Relaxed structures: Zn2Al5

Films of Zn2Al5 with (100) faces were cut to different thicknesses. Each has the bulk's composition, and bare surfaces. Indices refer to the conventional cell of the ordered crystal (C2/m). On the cubic axes of the simpler crystal in which Al and Zn aren't told apart, (100) is of the type {221}. The in-plane lattice was held at the bulk's, and all atoms relaxed.

The (100) surface of Zn2Al5 (C2/m), 4.7 Å film, relaxed in PBE (VASP):
7
Lattice="8.375 0 0 0 2.8834 0 0 0 17.031" pbc="T T F"
Zn 3.05 0 6.752
Al 0.851 1.442 7.192
Al 6.913 0 7.626
Al 4.605 1.442 8.515
Al 2.297 0 9.405
Al 8.359 1.442 9.838
Zn 6.16 0 10.279

The (100) surface of Zn2Al5 (C2/m), 9.4 Å film, relaxed in PBE (VASP):
14
Lattice="8.375 0 0 0 2.8834 0 0 0 21.7214" pbc="T T F"
Zn 3.06 0 6.57
Al 0.851 1.442 7.238
Al 6.916 0 7.853
Al 4.626 1.442 8.301
Al 2.345 0 9.243
Al 8.277 1.442 9.883
Zn 5.9 0 10.526
Zn 3.728 1.442 11.196
Al 1.35 0 11.838
Al 7.282 1.442 12.479
Al 5.002 0 13.421
Al 2.711 1.442 13.869
Al 0.401 0 14.483
Zn 6.567 1.442 15.151

The (100) surface of Zn2Al5 (C2/m), 14.1 Å film, relaxed in PBE (VASP):
21
Lattice="8.375 0 0 0 2.8834 0 0 0 26.4119" pbc="T T F"
Zn 2.955 0 6.513
Al 0.756 1.442 7.183
Al 6.851 0 7.783
Al 4.546 1.442 8.248
Al 2.247 0 9.206
Al 8.246 1.442 9.864
Zn 5.934 0 10.46
Zn 3.706 1.442 11.091
Al 1.352 0 11.859
Al 7.329 1.442 12.541
Al 5.023 0 13.206
Al 2.716 1.442 13.871
Al 0.318 0 14.553
Zn 6.34 1.442 15.32
Zn 4.111 0 15.952
Al 1.799 1.442 16.548
Al 7.798 0 17.206
Al 5.499 1.442 18.164
Al 3.194 0 18.629
Al 0.914 1.442 19.229
Zn 7.09 0 19.899
